Computed properties of TiWCo4 (R-3m)

TiWCo4 was derived from TiNbCo4 (R-3m; itself made from TiCo2 by substitution) by replacing Nb by W.

r2SCAN: meta-GGA DFT (VASP), gave the structure
PBEsol: plane-wave DFT (VASP), relaxed for itself
MACE-MPA-0: machine-learned potential, relaxed for itself
LAK: meta-GGA DFT (VASP), at the r2SCAN geometry

Computing times, on virtual CPUs of a shared Intel Xeon server
Method | k-points | One run
r2SCAN (VASP) | 8×8×8 | not given
r2SCAN (GPAW) | 8×8×8 | 63 min on 8 CPUs
PBEsol (VASP) | 8×8×8 | not given
LAK (VASP) | 8×8×8 | not given
MACE-MPA-0 | n/a | under 1 s on 1 CPU
One run is the wall time to compute the 12-atom cell from scratch, at fixed geometry with those k-points, plus any analysis of its bands, orbitals and charges, which differs between methods.

r2SCAN tends to overstate a metal's moments. The density of states is a broadened average over interpolated bands, and can be 20% or more from the value at the Fermi level itself. The spins were started parallel, and another order may lie lower.

Trigonal, R-3m (No. 166, hexagonal axes), with a = 4.707 Å, c = 23.211 Å
Ti 6c (0, 0, 0.1911)
Co 18h (0.1665, 0.3329, 0.0839), 3b (0, 0, 1/2), 3a (0, 0, 0)
W 6c (0, 0, 0.3162)

Formation energy (eV/atom): r2SCAN gives −0.066, PBEsol gives −0.177, MACE-MPA-0 gives −0.132
Spin moment per atom (μB): r2SCAN gives 1.02, PBEsol gives 0.22, LAK gives 1.17
Volume per atom (Å³): r2SCAN gives 12.37, PBEsol gives 11.68, MACE-MPA-0 gives 12.28
Bulk modulus (GPa): MACE-MPA-0 gives 197
Density of states within 0.4 eV of E_F (states/eV per atom): r2SCAN gives 1.09, PBEsol gives 1.49, LAK gives 0.92

It has no band gap in r2SCAN, and the states at the Fermi level are mainly Co d.

At 0 K, MACE-MPA-0 finds no imaginary vibration in a supercell of 48 atoms.